Triclinic CsRbHg3Sn2S8 from first principles

CsRbHg3Sn2S8 was derived from Cs2Hg3Sn2S8 (P-1) by replacing 50% of the Cs by Rb in an ordered pattern.

How was it computed?
r2SCAN: meta-GGA DFT (our DFT code), gave the structure
HSE06: hybrid DFT (our DFT code), relaxed for itself
PBEsol: plane-wave DFT (our DFT code), relaxed for itself

Computing times, on virtual CPUs of a shared AMD EPYC server
Method | k-points | One run
r2SCAN (our DFT code) | 4×4×3 | 2.4 min on 2 CPUs
PBEsol (our DFT code) | 4×4×3 | 2.7 min on 1 CPU
r2SCAN+D3(BJ)-ATM (our DFT code) | 4×4×3 | 97 s on 1 CPU
HSE06 (our DFT code) | 2×2×2 | 68 s on 2 CPUs
HISS+SOC (our DFT code) | 3×3×2 | 3.8 min on 16 CPUs
One run is the wall time to compute the 15-atom cell from scratch, at fixed geometry with those k-points, plus any analysis of its bands, orbitals and charges, which differs between methods. Semilocal runs correct the energies, forces and stresses of HSE06 (our DFT code) and HISS+SOC (our DFT code) for a coarse k-mesh, and a single run's time leaves them out.

Spin-orbit coupling is left out of the properties listed below, though the crystal holds Hg. The formation energy's elemental references include the S8 molecule. The HSE06 k-mesh is coarse, which can put its gap about 0.1 eV off.

Where are the atoms?
The crystal is triclinic (P1). Its primitive cell in fractional coordinates:
a, b, c = 6.83, 8.012, 9.285 Å; α, β, γ = 108.28°, 92.2°, 109.39°
S 0.0081 0.7036 0.9937
S 0.9951 0.2936 0.0055
S 0.1604 0.6429 0.3942
S 0.8553 0.3588 0.6091
S 0.2251 0.1347 0.3821
S 0.7681 0.8583 0.6284
S 0.4203 0.1541 0.8402
S 0.5791 0.8584 0.1531
Sn 0.244 0.8364 0.2371
Sn 0.7557 0.1626 0.7637
Rb 0.3889 0.5372 0.7521
Cs 0.6063 0.4575 0.2471
Hg 0.0014 0.9976 0.9971
Hg 0.165 0.9167 0.6176
Hg 0.8271 0.0876 0.3789

What does the calculation predict?
Property | Method and value
Band gap (eV) | r2SCAN gives 2.03, HSE06 gives 2.77, PBEsol gives 1.55
Formation energy (eV/atom) | r2SCAN gives −0.669, HSE06 gives −0.619, PBEsol gives −0.557
Volume per atom (Å³) | r2SCAN gives 29.95, HSE06 gives 32.15, PBEsol gives 28.51
Bulk modulus (GPa) | r2SCAN gives 16, HSE06 gives 6, PBEsol gives 17

In r2SCAN the gap is nearly direct; the valence edge is mainly S p. SOGGA11 in the program VASP has no result, as its relaxation didn't settle in 14 steps.

What is known of its stability?
At 0 K, PBEsol finds no imaginary vibration at the zone centre.